Crystal record: Ir4Bi4TeS3 (R3)

Ir4Bi4TeS3 was derived from IrBiTe (P213) by replacing 75% of the Te by S in an ordered pattern.

How was it computed?
We optimised the atoms and lattice with plane-wave HSE06 in VASP, keeping the symmetry. For comparison we relaxed it with r2SCAN (VASP) and the machine-learned potential PET-OMAD-S.

Computing times, on virtual CPUs of a shared AMD EPYC server
Method | k-points | One run
HSE06 (VASP) | 3×3×3 | not given
r2SCAN (VASP) | 4×4×4 | not given
MS2 (VASP) | 4×4×4 | not given
TASK (GPAW) | 4×4×4 | 96 s on 4 CPUs
M06-HF (VASP) | 2×2×2 | not given
PET-OMAD-S | n/a | under 1 s on 1 CPU
One run is the wall time to compute the 12-atom cell from scratch, at fixed geometry with those k-points, plus any analysis of its bands, orbitals and charges, which differs between methods. Semilocal runs correct the energies, forces and stresses of HSE06 (VASP) for a coarse k-mesh, and a single run's time leaves them out.

Spin-orbit coupling is left out of the properties listed below, though the crystal holds Bi, Ir and Te. The formation energy's elemental references include the S8 molecule. The HSE06 k-mesh is coarse, which can put its gap about 0.05 eV off.

What does the calculation predict?
Property | HSE06 | r2SCAN | PET-OMAD-S
Band gap (eV) | 1.05 | 0.58 | n/a
Formation energy (eV/atom) | −0.367 | −0.291 | −0.245
Volume per atom (Å³) | 20.41 | 20.83 | 20.31
Bulk modulus (GPa) | n/a | n/a | 130
Harmonic-mean electron mass (m_e) | n/a | 0.434 | n/a
Harmonic-mean hole mass (m_e) | n/a | 0.35 | n/a

In HSE06 the gap is indirect. M06-HF typically makes a semiconductor's gap 4.5 eV too wide. The hybrid M06-HF in the program VASP disagrees on the band gap, giving 5.38 eV.

What is known of its stability?
At 0 K, PET-OMAD-S finds no imaginary vibration at the zone centre. Its HSE06 energy of mixing from IrBiTe and IrBiS in the P213 structure is +49 meV/atom.

Where are the atoms?
Trigonal, R3 (No. 146, hexagonal axes), with a = 8.916 Å, c = 10.670 Å
S 9b (0.2555, 0.2450, 0.1273)
Te 3a (0, 0, 0.6220)
Ir 9b (0.1902, 0.3375, 0.3279), 3a (0, 0, 0.0197)
Bi 9b (0.4151, 0.0809, 0.2108), 3a (0, 0, 0.3604)